Relaxed structures: Ca2Ir2Al3

One point defect at a time was put into Ca2Ir2Al3: Ca-on-Al antisite (next to 2 Al and 4 Ir); Ir-on-Al antisite (next to 3 Al and 3 Ir); Ca vacancy. The perfect cell has 28 atoms. Its lattice was held, and the atoms relaxed.

Ca2Ir2Al3 (C2/m), relaxed in PBEsol:
{"group": "C2/m", "cell": {"a": 10.595, "b": 4.017, "c": 7.201, "beta": 117.17}, "sites": [["Al", "2a", 0, 0, 0], ["Al", "4i", 0.1504, 0, 0.4392], ["Ca", "4i", 0.1442, 0.5, 0.7743], ["Ir", "4i", 0.1276, 0.5, 0.2091]]}

Ca2Ir2Al3 (C2/m), relaxed in r2SCAN+SOC:
{"group": "C2/m", "cell": {"a": 10.783, "b": 4.041, "c": 7.24, "beta": 117.9}, "sites": [["Al", "2a", 0, 0, 0], ["Al", "4i", 0.1551, 0, 0.4368], ["Ca", "4i", 0.1434, 0.5, 0.7739], ["Ir", "4i", 0.1269, 0.5, 0.2078]]}

A neutral Ca-on-Al antisite (next to 2 Al and 4 Ir) in Ca2Ir2Al3 (C2/m), 28-atom cell, relaxed in r2SCAN:
{"group": "C2/m", "cell": {"a": 14.511, "b": 8.058, "c": 10.769, "beta": 117.69}, "sites": [["Al", "2b", 0, 0.5, 0], ["Al", "4h", 0, 0.2487, 0.5], ["Al", "4i", 0.2222, 0, 0.1649], ["Al", "4i", 0.2289, 0.5, 0.1547], ["Al", "8j", 0.2127, 0.2486, 0.6485], ["Ca", "2a", 0, 0, 0], ["Ca", "4i", 0.1157, 0.5, 0.3573], ["Ca", "4i", 0.1175, 0, 0.3645], ["Ca", "8j", 0.1117, 0.2614, 0.8561], ["Ir", "4i", 0.0994, 0, 0.6313], ["Ir", "4i", 0.1014, 0.5, 0.6231], ["Ir", "8j", 0.1164, 0.2676, 0.1391]]}

A neutral Ca-on-Al antisite (next to 2 Al and 4 Ir) in Ca2Ir2Al3 (C2/m), 28-atom cell, relaxed in PBEsol:
{"group": "C2/m", "cell": {"a": 14.403, "b": 8.033, "c": 10.595, "beta": 117.17}, "sites": [["Al", "2b", 0, 0.5, 0], ["Al", "4h", 0, 0.2489, 0.5], ["Al", "4i", 0.2227, 0, 0.1598], ["Al", "4i", 0.229, 0.5, 0.1498], ["Al", "8j", 0.2141, 0.2486, 0.6454], ["Ca", "2a", 0, 0, 0], ["Ca", "4i", 0.1154, 0.5, 0.3567], ["Ca", "4i", 0.1173, 0, 0.3632], ["Ca", "8j", 0.111, 0.2609, 0.8552], ["Ir", "4i", 0.1, 0, 0.6315], ["Ir", "4i", 0.1019, 0.5, 0.6239], ["Ir", "8j", 0.1156, 0.2669, 0.139]]}

A neutral Ir-on-Al antisite (next to 3 Al and 3 Ir) in Ca2Ir2Al3 (C2/m), 28-atom cell, relaxed in r2SCAN:
28
Lattice="0 -8.0583 0 3.3609 4.0291 -6.4301 7.4077 -4.0291 6.4124" pbc="T T T"
Ir 4.011 -1.955 -5.111
Ir 4.011 1.955 -5.111
Ir 3.716 -4.029 -3.68
Al 3.513 0 -3.598
Al 5.174 -6.069 -2.794
Al 5.174 -1.99 -2.794
Ca 2.31 -5.996 -1.513
Ca 2.31 -2.063 -1.513
Ca 7.666 0 -1.48
Ca 7.655 -4.029 -1.44
Ir 4.709 -4.029 -1.325
Ir 4.7 0 -1.31
Al 0.01 -8.058 0.01
Al 5.39 -6.033 0.003
Al 5.39 -2.026 0.003
Ir 6.049 -8.058 1.349
Ir 6.084 -4.029 1.325
Ca 3.077 -8.058 1.437
Ca 3.081 -4.029 1.432
Ca 8.489 -6.098 1.471
Ca 8.489 -1.96 1.471
Al 5.569 -6.015 2.803
Al 5.569 -2.044 2.803
Al 7.078 -8.058 3.643
Al 7.254 -4.029 3.572
Ir 6.755 -10.097 5.078
Ir 6.755 -6.019 5.078
Al 7.41 -8.058 6.376

A neutral Ir-on-Al antisite (next to 3 Al and 3 Ir) in Ca2Ir2Al3 (C2/m), 28-atom cell, relaxed in PBEsol:
28
Lattice="0 -8.0333 0 3.2924 4.0167 -6.4047 7.3024 -4.0167 6.4109" pbc="T T T"
Al 3.306 -4.017 -6.385
Ir 3.934 -1.946 -5.083
Ir 3.934 1.946 -5.083
Ir 3.62 -4.017 -3.655
Al 3.399 0 -3.565
Al 5.133 -6.052 -2.79
Al 5.133 -1.981 -2.79
Ca 2.277 -5.974 -1.5
Ca 2.277 -2.059 -1.5
Ca 7.546 -4.017 -1.419
Ca 7.548 0 -1.449
Ir 4.634 -4.017 -1.319
Ir 4.614 0 -1.296
Al 5.302 -6.016 0.013
Al 5.302 -2.017 0.013
Ir 5.992 -4.017 1.329
Ca 3.024 -8.033 1.433
Ir 5.952 -8.033 1.362
Ca 3.027 -4.017 1.428
Ca 8.343 -6.082 1.482
Ca 8.343 -1.951 1.482
Al 5.437 -5.994 2.82
Al 5.437 -2.039 2.82
Al 7.023 -8.033 3.637
Al 7.186 -4.017 3.567
Ir 6.652 -10.07 5.08
Ir 6.652 -5.997 5.08
Al 7.298 -8.033 6.374

A neutral Ca vacancy in Ca2Ir2Al3 (C2/m), 28-atom cell, relaxed in r2SCAN:
27
Lattice="0 -8.0583 0 3.3609 4.0291 -6.4301 7.4077 -4.0291 6.4124" pbc="T T T"
Ir 3.96 -1.998 -5.079
Ir 3.96 1.998 -5.079
Al 3.641 -4.029 -3.641
Al 3.524 0 -3.618
Al 5.183 -6.011 -2.854
Al 5.183 -2.047 -2.854
Ca 7.631 -4.029 -1.554
Ca 7.718 0 -1.476
Ir 4.831 0 -1.42
Ca 2.348 -6.136 -1.313
Ir 4.667 -4.029 -1.317
Ca 2.348 -1.922 -1.313
Al 10.711 -8.058 -0.004
Al 5.361 -6.061 0.001
Al 5.361 -1.997 0.001
Ir 6.11 -8.058 1.3
Ir 6.021 -4.029 1.338
Ca 8.465 -6.031 1.439
Ca 8.465 -2.027 1.439
Ca 3.058 -4.029 1.493
Al 5.603 -6.05 2.77
Al 5.603 -2.009 2.77
Al 7.196 -8.058 3.593
Al 7.255 -4.029 3.604
Ir 6.741 -10.062 5.048
Ir 6.741 -6.055 5.048
Al 7.407 -8.058 6.4

A neutral Ca vacancy in Ca2Ir2Al3 (C2/m), 28-atom cell, relaxed in PBEsol:
27
Lattice="0 -8.0333 0 3.2924 4.0167 -6.4047 7.3024 -4.0167 6.4109" pbc="T T T"
Ir 3.894 -1.995 -5.055
Ir 3.894 1.995 -5.055
Al 3.51 -4.017 -3.599
Al 3.432 0 -3.593
Al 5.164 -5.975 -2.858
Al 5.164 -2.058 -2.858
Ca 7.531 -4.017 -1.497
Ca 7.591 0 -1.455
Ir 4.738 0 -1.408
Ca 2.315 -6.11 -1.322
Ir 4.597 -4.017 -1.301
Ca 2.315 -1.923 -1.322
Al 10.549 -8.033 0.023
Al 5.271 -6.045 0.011
Al 5.271 -1.988 0.011
Ir 5.997 -8.033 1.318
Ir 5.931 -4.017 1.347
Ca 8.318 -6.02 1.455
Ca 3.003 -4.017 1.482
Ca 8.318 -2.013 1.455
Al 5.45 -6.037 2.79
Al 5.45 -1.997 2.79
Al 7.137 -8.033 3.589
Al 7.172 -4.017 3.597
Ir 6.645 -10.034 5.051
Ir 6.645 -6.033 5.051
Al 7.302 -8.033 6.404

A neutral Ca vacancy in Ca2Ir2Al3 (C2/m), 28-atom cell, relaxed in r2SCAN+SOC:
27
Lattice="0 -8.0816 0 3.3712 4.0408 -6.4075 7.4116 -4.0408 6.3801" pbc="T T T"
Ir 3.963 -2.007 -5.071
Ir 3.963 2.007 -5.071
Al 3.656 -4.041 -3.63
Al 3.536 0 -3.608
Al 5.178 -6.03 -2.845
Al 5.178 -2.052 -2.845
Ca 7.643 -4.041 -1.563
Ca 7.738 0 -1.479
Ir 4.851 0 -1.412
Ca 2.356 -6.159 -1.303
Ir 4.674 -4.041 -1.305
Ca 2.356 -1.922 -1.303
Al 10.718 -8.082 -0.015
Al 5.37 -6.076 -0.006
Al 5.37 -2.005 -0.006
Ir 6.113 -8.082 1.277
Ir 6.022 -4.041 1.321
Ca 8.472 -6.046 1.425
Ca 8.472 -2.036 1.425
Ca 3.056 -4.041 1.487
Al 5.621 -6.067 2.751
Al 5.621 -2.015 2.751
Al 7.195 -8.082 3.572
Al 7.259 -4.041 3.584
Ir 6.749 -10.089 5.03
Ir 6.749 -6.075 5.03
Al 7.416 -8.082 6.368
